Relaxed structures: AgCl

In AgCl, one Cl atom in 16 was replaced by S, Se or I. All runs used one cell of 32 atoms, in which the atoms and the lattice relaxed.

S substituting for Cl in AgCl (Fm-3m), 1 in 16, relaxed in PBE (VASP):
32
Lattice="5.6879 5.6879 -5.6877 5.6254 5.6254 5.5627 5.6197 -5.5573 -5.6252" pbc="T T T"
Ag 11.937 2.871 -8.463
Cl 8.437 0.289 -5.89
Cl 11.318 2.842 -5.732
Ag 8.458 2.928 -5.688
Ag 11.258 5.689 -5.667
Ag 5.621 0.013 -5.605
Cl 14.044 5.553 -5.575
Cl 5.47 -2.772 -5.461
Cl 8.473 5.538 -5.523
Ag 14.081 5.713 -2.963
Ag 8.502 0.052 -2.922
Cl 8.45 2.565 -2.869
Ag 5.645 2.835 -2.9
Ag 11.268 2.926 -2.874
Cl 5.699 5.699 -2.893
Cl 13.81 8.518 -2.931
Cl 5.47 -0.134 -2.787
Ag 2.858 0.023 -2.811
Cl 11.111 5.538 -2.85
Ag 8.428 6.317 -2.837
Cl 2.829 2.829 -2.541
Ag 8.428 8.428 -0.734
Cl 5.847 2.817 -0.265
Ag 8.485 2.838 -0.063
Cl 8.4 5.698 -0.106
Ag 11.261 11.261 -0.105
Ag 2.876 2.876 -0.025
Ag 5.609 5.608 -0.034
Cl 11.111 8.424 0.05
S 3.187 3.187 2.397
Ag 5.609 2.882 2.703
Cl 5.848 5.848 2.845

Se substituting for Cl in AgCl (Fm-3m), 1 in 16, relaxed in PBE (VASP):
32
Lattice="5.6254 5.5471 -5.635 5.5471 5.6254 5.635 5.7262 -5.7262 -5.7133" pbc="T T T"
Ag 11.297 -0.118 -11.258
Ag 8.54 -0.119 -8.462
Cl 11.166 0.023 -8.434
Ag 11.87 2.751 -8.396
Cl 8.509 -2.931 -8.314
Ag 13.996 2.754 -6.287
Ag 8.425 2.664 -5.667
Cl 11.276 2.811 -5.671
Cl 13.939 5.474 -5.671
Ag 11.243 -0.094 -5.623
Cl 5.53 -2.934 -5.499
Cl 8.512 0.047 -5.499
Se 8.778 7.972 -3.201
Cl 5.652 -0.075 -2.957
Ag 5.606 2.787 -2.87
Ag 8.434 5.45 -2.867
Ag 8.373 -0.667 -2.761
Cl 11.102 0.037 -2.799
Ag 11.244 2.663 -2.827
Cl 8.428 2.938 -2.842
Cl 13.813 8.322 -2.842
Cl 11.438 5.312 -2.643
Cl 2.813 -0.231 -0.236
Cl 5.809 2.765 -0.236
Ag 2.796 2.782 -0.086
Ag 5.545 0.033 0.036
Ag 8.461 2.778 -0.032
Ag 11.152 5.598 -0.005
Cl 8.257 5.748 0.147
Cl 11.002 8.493 0.147
Ag 5.675 2.769 2.768
Ag 8.338 5.597 2.765

I substituting for Cl in AgCl (Fm-3m), 1 in 16, relaxed in PBE (VASP):
{"group": "Im-3m", "cell": {"a": 11.289}, "sites": [["Ag", "8c", 0.25, 0.25, 0.25], ["Ag", "12d", 0, 0.25, 0.5], ["Ag", "12e", 0, 0, 0.2594], ["Cl", "6b", 0, 0, 0.5], ["Cl", "24h", 0, 0.2533, 0.2533], ["I", "2a", 0, 0, 0]]}
